Orthorhombic RuCo4NiCu2 from first principles

This crystal was modelled from RuNi5Cu2 (Immm) by replacing 80% of the Ni by Co in an ordered pattern.

How was it computed?
We optimised the atoms and lattice with plane-wave r2SCAN in VASP, keeping the symmetry. For comparison we relaxed it with PBEsol (VASP) and the machine-learned potential SevenNet-l3i5.

Computing times, on virtual CPUs of a shared Intel Xeon server
Method | k-points | One run
r2SCAN (VASP) | 10×10×10 | not given
PBEsol (VASP) | 10×10×10 | not given
SevenNet-l3i5 | n/a | under 1 s on 1 CPU
PBEsol+DMFT (w2dynamics) | 8×8×8 | 13 min on 16 CPUs
One run is the wall time to compute the 8-atom cell from scratch, at fixed geometry with those k-points, plus any analysis of its bands, orbitals and charges, which differs between methods. DMFT's k-points and times are for primitive cells, which can have fewer atoms, and one run covers its bands and all the iterations of its loop.

r2SCAN tends to overstate a metal's moments. The density of states is a broadened average over interpolated bands, and can be 20% or more from the value at the Fermi level itself. The spins were started parallel, and another order may lie lower.

Where are the atoms?
data_RuCo4NiCu2
_symmetry_space_group_name_H-M 'Immm'
_symmetry_Int_Tables_number 71
_cell_length_a 4.995
_cell_length_b 5.011
_cell_length_c 7.368
_cell_angle_alpha 90
_cell_angle_beta 90
_cell_angle_gamma 90
loop_
_atom_site_label
_atom_site_fract_x
_atom_site_fract_y
_atom_site_fract_z
Ni1 0 0 0
Co1 0.25 0.25 0.25
Cu1 0 0 0.5
Cu2 0 0.5 0
Ru1 0.5 0 0

What does the calculation predict?
Property | Method and value
Formation energy (eV/atom) | r2SCAN gives 0.134, PBEsol gives 0.176, SevenNet-l3i5 gives 0.142
Spin moment per atom (μB) | r2SCAN gives 1.20, PBEsol gives 0.86
Volume per atom (Å³) | r2SCAN gives 11.53, PBEsol gives 11.02, SevenNet-l3i5 gives 11.49
Bulk modulus (GPa) | SevenNet-l3i5 gives 229
Density of states within 0.4 eV of E_F (states/eV per atom) | r2SCAN gives 0.87, PBEsol gives 1.29

It has no band gap in r2SCAN, and the states at the Fermi level are mainly Co d. Dynamical mean-field theory (PBEsol+DMFT in w2dynamics; U = 7.3 eV and J = 0.88 eV on Co d; U = 8.5 eV and J = 0.93 eV on Ni d; U = 4.7 eV and J = 0.62 eV on Ru d) describes the paramagnet at 600 K. Such results depend on U and J. The paramagnet is a metal whose quasiparticles are damped, so its mass enhancement is rough. It has a mass enhancement of 2.4 and unscreened d moments of up to 1.0 μB.

What is known of its stability?
At 0 K, SevenNet-l3i5 finds no imaginary vibration in a supercell of 64 atoms. In r2SCAN it is unstable against its elements.